Relaxed structures: Mn3GaN

In Mn3GaN, the spins of the Mn atoms were started parallel, alternating in sign from one plane of Mn to the next, or absent. The atoms, the lattice and the sizes of the moments relaxed in each state.

Mn3GaN (Pm-3m), spins ferromagnetic, relaxed in PBEsol (Quantum ESPRESSO):
{"group": "Pm-3m", "cell": {"a": 3.723}, "sites": [["Ga", "1a", 0, 0, 0], ["Mn", "3c", 0, 0.5, 0.5], ["N", "1b", 0.5, 0.5, 0.5]]}

Mn3GaN (started in Pm-3m), spins alternating (111) planes, relaxed in PBEsol (Quantum ESPRESSO):
{"group": "R-3m", "cell": {"a": 5.229, "c": 6.611}, "sites": [["Ga", "3a", 0, 0, 0], ["Mn", "9e", 0, 0.5, 0], ["N", "3b", 0, 0, 0.5]]}

Mn3GaN (Pm-3m), no spin, relaxed in PBEsol (Quantum ESPRESSO):
{"group": "Pm-3m", "cell": {"a": 3.71}, "sites": [["Ga", "1a", 0, 0, 0], ["Mn", "3c", 0, 0.5, 0.5], ["N", "1b", 0.5, 0.5, 0.5]]}
